Tetragonal SrCdTi2N4 from first principles

SrCdTi2N4 was derived from SrCaTi2N4 (P4mm) by replacing Ca by Cd.

HSE06: hybrid DFT (VASP), gave the structure
r2SCAN: meta-GGA DFT (VASP), relaxed for itself
RPA@r2SCAN: random-phase approximation (VASP), at the HSE06 geometry

Computing times, on virtual CPUs of a shared Intel Xeon server
Method | k-points | One run
HSE06 (VASP) | 4×4×2 | not given
r2SCAN (VASP) | 7×7×4 | not given
r2SCAN-L (VASP) | 7×7×4 | not given
r2SCAN (Quantum ESPRESSO) | 7×7×4 | 5.7 min on 8 CPUs
HSE12s (VASP) | 4×4×2 | not given
RPA@r2SCAN (VASP) | n/a | not given
One run is the wall time to compute the 8-atom cell from scratch, at fixed geometry with those k-points, plus any analysis of its bands, orbitals and charges, which differs between methods. Semilocal runs correct the energies, forces and stresses of HSE06 (VASP) for a coarse k-mesh, and a single run's time leaves them out. The RPA's time for a cell covers about twenty starts of its program, on the primitive cell and several k-meshes, which count as one run.

A machine-learned potential finds that this structure, once disturbed, distorts and gains at least 16 meV per atom. The RPA's numerical error is about 5 meV per atom in a crystal with a clear gap and 15 in one without, or at times three times that, so it doesn't resolve smaller differences. The HSE06 k-mesh is coarse, which can put its gap about 0.05 eV off.

The crystal is tetragonal (P4mm). Its primitive cell in fractional coordinates:
a, b, c = 3.773, 3.773, 7.676 Å; α, β, γ = 90°, 90°, 90°
N 0 0 0.3306
N 0.5 0.5 0.9927
N 0.5 0 0.6679
N 0 0.5 0.6679
Cd 0.5 0.5 0.2894
Ti 0 0 0.5707
Ti 0.5 0.5 0.753
Sr 0 0 0.0069

At 0 K, PBEsol in the program VASP finds it unstable, with imaginary vibration at the zone centre (down to 102i cm⁻¹).

Method | Band gap (eV) | Formation energy (eV/atom) | Volume per atom (Å³) | Harmonic-mean electron mass (m_e)
HSE06 | 1.27 | −1.090 | 13.66 | n/a
r2SCAN | 0.65 | −1.213 | 13.83 | 0.390
RPA@r2SCAN | n/a | −1.016 | n/a | n/a

In HSE06 the gap is indirect; the valence edge is mainly N p; the conduction edge is mainly Cd s and Ti d. Local-orbital WC in the program SIESTA disagrees on the band gap, giving 0.24 eV. PBEsol in the program VASP disagrees on the band gap, giving 0.26 eV. GLLB-SC in the program GPAW has no result, as it failed a test of convergence.